Relaxed structures: Ir4MgZnAl2

In Ir4MgZnAl2, every Al atom was replaced by Ti or Hf. Each began in the structure of Ir4MgZnAl2, and the atoms and the lattice relaxed within its symmetry.

Ir4MgZnAl2 (I4/mmm), relaxed in r2SCAN (VASP):
{"group": "I4/mmm", "cell": {"a": 6.033, "c": 6.016}, "sites": [["Al", "4c", 0, 0.5, 0], ["Ir", "8f", 0.25, 0.25, 0.25], ["Mg", "2a", 0, 0, 0], ["Zn", "2b", 0, 0, 0.5]]}

Ir4MgZnAl2 (I4/mmm), relaxed in MS1 (VASP):
{"group": "I4/mmm", "cell": {"a": 6.007, "c": 5.991}, "sites": [["Al", "4c", 0, 0.5, 0], ["Ir", "8f", 0.25, 0.25, 0.25], ["Mg", "2a", 0, 0, 0], ["Zn", "2b", 0, 0, 0.5]]}

Ir4MgZnTi2 (I4/mmm), relaxed in PBEsol (VASP):
{"group": "I4/mmm", "cell": {"a": 5.975, "c": 6.342}, "sites": [["Ir", "8f", 0.25, 0.25, 0.25], ["Mg", "2a", 0, 0, 0], ["Ti", "4c", 0, 0.5, 0], ["Zn", "2b", 0, 0, 0.5]]}

Ir4MgZnTi2 (I4/mmm), relaxed in MS1 (VASP):
{"group": "I4/mmm", "cell": {"a": 6.0, "c": 6.31}, "sites": [["Ir", "8f", 0.25, 0.25, 0.25], ["Mg", "2a", 0, 0, 0], ["Ti", "4c", 0, 0.5, 0], ["Zn", "2b", 0, 0, 0.5]]}

Ir4MgZnHf2 (I4/mmm), relaxed in PBEsol (VASP):
{"group": "I4/mmm", "cell": {"a": 6.038, "c": 6.76}, "sites": [["Hf", "4c", 0, 0.5, 0], ["Ir", "8f", 0.25, 0.25, 0.25], ["Mg", "2a", 0, 0, 0], ["Zn", "2b", 0, 0, 0.5]]}

Ir4MgZnHf2 (I4/mmm), relaxed in MS1 (VASP):
{"group": "I4/mmm", "cell": {"a": 6.043, "c": 6.729}, "sites": [["Hf", "4c", 0, 0.5, 0], ["Ir", "8f", 0.25, 0.25, 0.25], ["Mg", "2a", 0, 0, 0], ["Zn", "2b", 0, 0, 0.5]]}

Ir4MgZnHf2 (I4/mmm), held on the lattice of Ir4MgZnAl2, relaxed in r2SCAN (VASP):
{"group": "I4/mmm", "cell": {"a": 6.033, "c": 6.016}, "sites": [["Hf", "4c", 0, 0.5, 0], ["Ir", "8f", 0.25, 0.25, 0.25], ["Mg", "2a", 0, 0, 0], ["Zn", "2b", 0, 0, 0.5]]}

Ir4MgZnHf2 (I4/mmm), held on the lattice of Ir4MgZnAl2, relaxed in PBEsol (VASP):
{"group": "I4/mmm", "cell": {"a": 6.02, "c": 6.005}, "sites": [["Hf", "4c", 0, 0.5, 0], ["Ir", "8f", 0.25, 0.25, 0.25], ["Mg", "2a", 0, 0, 0], ["Zn", "2b", 0, 0, 0.5]]}

Ir4MgZnHf2 (I4/mmm), held on the lattice of Ir4MgZnAl2, relaxed in MS1 (VASP):
{"group": "I4/mmm", "cell": {"a": 6.007, "c": 5.991}, "sites": [["Hf", "4c", 0, 0.5, 0], ["Ir", "8f", 0.25, 0.25, 0.25], ["Mg", "2a", 0, 0, 0], ["Zn", "2b", 0, 0, 0.5]]}
